Relaxed structures: KZrF5

In KZrF5, every Zr atom was replaced by Ti or Hf. Each began in the structure of KZrF5, and the atoms and the lattice relaxed within its symmetry.

KZrF5 (Immm), relaxed in BLYP+U (our DFT code):
{"group": "Immm", "cell": {"a": 4.247, "b": 7.685, "c": 9.285}, "sites": [["F", "2d", 0, 0.5, 0], ["F", "4h", 0, 0.263, 0.5], ["F", "4i", 0, 0, 0.285], ["K", "2a", 0, 0, 0], ["Zr", "2c", 0, 0, 0.5]]}

KZrF5 (Immm), relaxed in LDA (SIESTA):
{"group": "Immm", "cell": {"a": 4.135, "b": 7.133, "c": 8.908}, "sites": [["F", "2d", 0, 0.5, 0], ["F", "4h", 0, 0.278, 0.5], ["F", "4i", 0, 0, 0.2801], ["K", "2a", 0, 0, 0], ["Zr", "2c", 0, 0, 0.5]]}

KTiF5 (Immm), relaxed in PBEsol (VASP):
{"group": "Immm", "cell": {"a": 3.923, "b": 7.268, "c": 8.834}, "sites": [["F", "2d", 0, 0.5, 0], ["F", "4h", 0, 0.2552, 0.5], ["F", "4i", 0, 0, 0.293], ["K", "2a", 0, 0, 0], ["Ti", "2c", 0, 0, 0.5]]}

KTiF5 (Immm), relaxed in BLYP+U (our DFT code):
{"group": "Immm", "cell": {"a": 4.007, "b": 7.494, "c": 9.033}, "sites": [["F", "2d", 0, 0.5, 0], ["F", "4h", 0, 0.2515, 0.5], ["F", "4i", 0, 0, 0.2947], ["K", "2a", 0, 0, 0], ["Ti", "2c", 0, 0, 0.5]]}

KTiF5 (Immm), relaxed in r2SCAN+D3(BJ)-ATM (our DFT code):
{"group": "Immm", "cell": {"a": 3.919, "b": 7.227, "c": 8.81}, "sites": [["F", "2d", 0, 0.5, 0], ["F", "4h", 0, 0.2559, 0.5], ["F", "4i", 0, 0, 0.293], ["K", "2a", 0, 0, 0], ["Ti", "2c", 0, 0, 0.5]]}

KTiF5 (Immm), relaxed in LDA (SIESTA):
{"group": "Immm", "cell": {"a": 3.88, "b": 7.011, "c": 8.645}, "sites": [["F", "2d", 0, 0.5, 0], ["F", "4h", 0, 0.2624, 0.5], ["F", "4i", 0, 0, 0.2903], ["K", "2a", 0, 0, 0], ["Ti", "2c", 0, 0, 0.5]]}

KHfF5 (Immm), relaxed in PBEsol (VASP) (doubtful: two programs disagree under PBEsol):
{"group": "Immm", "cell": {"a": 4.115, "b": 7.442, "c": 9.055}, "sites": [["F", "2d", 0, 0.5, 0], ["F", "4h", 0, 0.2655, 0.5], ["F", "4i", 0, 0, 0.2841], ["Hf", "2c", 0, 0, 0.5], ["K", "2a", 0, 0, 0]]}

KHfF5 (Immm), relaxed in BLYP+U (our DFT code):
{"group": "Immm", "cell": {"a": 4.212, "b": 7.699, "c": 9.267}, "sites": [["F", "2d", 0, 0.5, 0], ["F", "4h", 0, 0.2616, 0.5], ["F", "4i", 0, 0, 0.2851], ["Hf", "2c", 0, 0, 0.5], ["K", "2a", 0, 0, 0]]}

KHfF5 (Immm), relaxed in r2SCAN+D3(BJ)-ATM (our DFT code):
{"group": "Immm", "cell": {"a": 4.141, "b": 7.384, "c": 9.064}, "sites": [["F", "2d", 0, 0.5, 0], ["F", "4h", 0, 0.2686, 0.5], ["F", "4i", 0, 0, 0.2834], ["Hf", "2c", 0, 0, 0.5], ["K", "2a", 0, 0, 0]]}

KHfF5 (Immm), relaxed in LDA (SIESTA):
{"group": "Immm", "cell": {"a": 4.076, "b": 7.146, "c": 8.868}, "sites": [["F", "2d", 0, 0.5, 0], ["F", "4h", 0, 0.2746, 0.5], ["F", "4i", 0, 0, 0.2811], ["Hf", "2c", 0, 0, 0.5], ["K", "2a", 0, 0, 0]]}

KTiF5 (Immm), held on the lattice of KZrF5, relaxed in r2SCAN (our DFT code):
{"group": "Immm", "cell": {"a": 4.188, "b": 7.417, "c": 9.117}, "sites": [["F", "2d", 0, 0.5, 0], ["F", "4h", 0, 0.2496, 0.5], ["F", "4i", 0, 0, 0.2999], ["K", "2a", 0, 0, 0], ["Ti", "2c", 0, 0, 0.5]]}

KTiF5 (Immm), held on the lattice of KZrF5, relaxed in PBEsol (VASP):
{"group": "Immm", "cell": {"a": 4.175, "b": 7.43, "c": 9.093}, "sites": [["F", "2d", 0, 0.5, 0], ["F", "4h", 0, 0.2497, 0.5], ["F", "4i", 0, 0, 0.2989], ["K", "2a", 0, 0, 0], ["Ti", "2c", 0, 0, 0.5]]}

KTiF5 (Immm), held on the lattice of KZrF5, relaxed in BLYP+U (our DFT code):
{"group": "Immm", "cell": {"a": 4.247, "b": 7.686, "c": 9.285}, "sites": [["F", "2d", 0, 0.5, 0], ["F", "4h", 0, 0.2452, 0.5], ["F", "4i", 0, 0, 0.3003], ["K", "2a", 0, 0, 0], ["Ti", "2c", 0, 0, 0.5]]}

KTiF5 (Immm), held on the lattice of KZrF5, relaxed in r2SCAN+D3(BJ)-ATM (our DFT code):
{"group": "Immm", "cell": {"a": 4.184, "b": 7.363, "c": 9.084}, "sites": [["F", "2d", 0, 0.5, 0], ["F", "4h", 0, 0.2513, 0.5], ["F", "4i", 0, 0, 0.2993], ["K", "2a", 0, 0, 0], ["Ti", "2c", 0, 0, 0.5]]}

KTiF5 (Immm), held on the lattice of KZrF5, relaxed in LDA (SIESTA):
{"group": "Immm", "cell": {"a": 4.135, "b": 7.133, "c": 8.908}, "sites": [["F", "2d", 0, 0.5, 0], ["F", "4h", 0, 0.2583, 0.5], ["F", "4i", 0, 0, 0.2964], ["K", "2a", 0, 0, 0], ["Ti", "2c", 0, 0, 0.5]]}
